Relaxed structures: Mg2ZnO3

In Mg2ZnO3, one Mg atom in 16 (site 3 of 3) was replaced by Cu, In or Au. All runs used one cell of 48 atoms, in which the atoms and the lattice relaxed.

Cu substituting for Mg (site 3 of 3) in Mg2ZnO3 (P-6m2), 1 in 16, spin-polarized, relaxed in r2SCAN (VASP):
{"group": "P-6m2", "cell": {"a": 6.966, "c": 12.658}, "sites": [["Cu", "1b", 0, 0, 0.5], ["Mg", "1e", "2/3", "1/3", 0], ["Mg", "2g", 0, 0, 0.1661], ["Mg", "3j", 0.1666, 0.3332, 0], ["Mg", "3k", 0.5013, 0.0025, 0.5], ["Mg", "6n", 0.5, 0.0001, 0.1665], ["O", "1a", 0, 0, 0], ["O", "1f", "2/3", "1/3", 0.5], ["O", "2g", 0, 0, 0.3382], ["O", "2i", "2/3", "1/3", 0.163], ["O", "3j", 0.0011, 0.5005, 0], ["O", "3k", 0.1713, 0.3427, 0.5], ["O", "6n", 0.1659, 0.3317, 0.1646], ["O", "6n", 0.5006, 0.0012, 0.3319], ["Zn", "2i", "2/3", "1/3", 0.3316], ["Zn", "6n", 0.1675, 0.335, 0.3339]]}

Cu substituting for Mg (site 3 of 3) in Mg2ZnO3 (P-6m2), 1 in 16, spin-polarized, relaxed in PBEsol (VASP):
{"group": "P-6m2", "cell": {"a": 6.978, "c": 12.68}, "sites": [["Cu", "1b", 0, 0, 0.5], ["Mg", "1e", "2/3", "1/3", 0], ["Mg", "2g", 0, 0, 0.1666], ["Mg", "3j", 0.1666, 0.3332, 0], ["Mg", "3k", 0.5013, 0.0027, 0.5], ["Mg", "6n", 0.5, 0.0001, 0.167], ["O", "1a", 0, 0, 0], ["O", "1f", "2/3", "1/3", 0.5], ["O", "2g", 0, 0, 0.339], ["O", "2i", "2/3", "1/3", 0.1633], ["O", "3j", 0.0011, 0.5006, 0], ["O", "3k", 0.171, 0.3419, 0.5], ["O", "6n", 0.1658, 0.3316, 0.1651], ["O", "6n", 0.5006, 0.0011, 0.3321], ["Zn", "2i", "2/3", "1/3", 0.3318], ["Zn", "6n", 0.1674, 0.3347, 0.3343]]}

In substituting for Mg (site 3 of 3) in Mg2ZnO3 (P-6m2), 1 in 16, relaxed in r2SCAN (VASP):
{"group": "P-6m2", "cell": {"a": 6.988, "c": 12.86}, "sites": [["In", "1b", 0, 0, 0.5], ["Mg", "1e", "2/3", "1/3", 0], ["Mg", "2g", 0, 0, 0.1627], ["Mg", "3j", 0.1672, 0.3345, 0], ["Mg", "3k", 0.5018, 0.0035, 0.5], ["Mg", "6n", 0.5008, 0.0017, 0.1638], ["O", "1a", 0, 0, 0], ["O", "1f", "2/3", "1/3", 0.5], ["O", "2g", 0, 0, 0.327], ["O", "2i", "2/3", "1/3", 0.1617], ["O", "3j", 0.5002, 0.0003, 0], ["O", "3k", 0.1735, 0.3471, 0.5], ["O", "6n", 0.167, 0.3341, 0.1614], ["O", "6n", 0.5005, 0.0011, 0.3306], ["Zn", "2i", "2/3", "1/3", 0.3301], ["Zn", "6n", 0.1699, 0.3399, 0.326]]}

In substituting for Mg (site 3 of 3) in Mg2ZnO3 (P-6m2), 1 in 16, relaxed in PBEsol (VASP):
{"group": "P-6m2", "cell": {"a": 7.001, "c": 12.877}, "sites": [["In", "1b", 0, 0, 0.5], ["Mg", "1e", "2/3", "1/3", 0], ["Mg", "2g", 0, 0, 0.1632], ["Mg", "3j", 0.1672, 0.3344, 0], ["Mg", "3k", 0.5018, 0.0037, 0.5], ["Mg", "6n", 0.5008, 0.0016, 0.1644], ["O", "1a", 0, 0, 0], ["O", "1f", "2/3", "1/3", 0.5], ["O", "2g", 0, 0, 0.3276], ["O", "2i", "2/3", "1/3", 0.1622], ["O", "3j", 0.5001, 0.0003, 0], ["O", "3k", 0.173, 0.3459, 0.5], ["O", "6n", 0.167, 0.3339, 0.1619], ["O", "6n", 0.5004, 0.0009, 0.3311], ["Zn", "2i", "2/3", "1/3", 0.3302], ["Zn", "6n", 0.1698, 0.3397, 0.3261]]}

Au substituting for Mg (site 3 of 3) in Mg2ZnO3 (P-6m2), 1 in 16, spin-polarized, relaxed in r2SCAN (VASP):
{"group": "Amm2", "cell": {"a": 12.785, "b": 7.054, "c": 11.985}, "sites": [["Au", "2a", 0, 0, 0.3843], ["Mg", "2a", 0, 0, 0.8208], ["Mg", "2b", 0.5, 0, 0.169], ["Mg", "2b", 0.5, 0, 0.6625], ["Mg", "4c", 0.3365, 0, 0.8297], ["Mg", "4c", 0.3379, 0, 0.3375], ["Mg", "4d", 0, 0.2461, 0.0836], ["Mg", "4e", 0.5, 0.2458, 0.9174], ["Mg", "8f", 0.3344, 0.2453, 0.0853], ["O", "2a", 0, 0, 0.1575], ["O", "2a", 0, 0, 0.6587], ["O", "2b", 0.5, 0, 0.3381], ["O", "2b", 0.5, 0, 0.8309], ["O", "4c", 0.1707, 0, 0.8274], ["O", "4c", 0.1762, 0, 0.3408], ["O", "4c", 0.3365, 0, 0.1701], ["O", "4c", 0.3378, 0, 0.662], ["O", "4d", 0, 0.2164, 0.9174], ["O", "4e", 0.5, 0.2464, 0.085], ["O", "8f", 0.1689, 0.2468, 0.0837], ["O", "8f", 0.3382, 0.2453, 0.9164], ["Zn", "4c", 0.1606, 0, 0.1727], ["Zn", "4c", 0.1702, 0, 0.6593], ["Zn", "8f", 0.1733, 0.2394, 0.9167]]}

Au substituting for Mg (site 3 of 3) in Mg2ZnO3 (P-6m2), 1 in 16, spin-polarized, relaxed in PBEsol (VASP):
{"group": "Amm2", "cell": {"a": 12.805, "b": 7.063, "c": 12.005}, "sites": [["Au", "2a", 0, 0, 0.3858], ["Mg", "2a", 0, 0, 0.8204], ["Mg", "2b", 0.5, 0, 0.1691], ["Mg", "2b", 0.5, 0, 0.6624], ["Mg", "4c", 0.3358, 0, 0.8298], ["Mg", "4c", 0.3374, 0, 0.3376], ["Mg", "4d", 0, 0.2463, 0.0835], ["Mg", "4e", 0.5, 0.2458, 0.9173], ["Mg", "8f", 0.3337, 0.2452, 0.0854], ["O", "2a", 0, 0, 0.158], ["O", "2a", 0, 0, 0.6583], ["O", "2b", 0.5, 0, 0.3382], ["O", "2b", 0.5, 0, 0.8309], ["O", "4c", 0.1702, 0, 0.8276], ["O", "4c", 0.1754, 0, 0.3403], ["O", "4c", 0.3359, 0, 0.1703], ["O", "4c", 0.3372, 0, 0.662], ["O", "4d", 0, 0.2179, 0.9167], ["O", "4e", 0.5, 0.2463, 0.085], ["O", "8f", 0.1686, 0.2467, 0.0837], ["O", "8f", 0.3377, 0.2455, 0.9165], ["Zn", "4c", 0.1602, 0, 0.1728], ["Zn", "4c", 0.1699, 0, 0.6592], ["Zn", "8f", 0.173, 0.24, 0.9166]]}
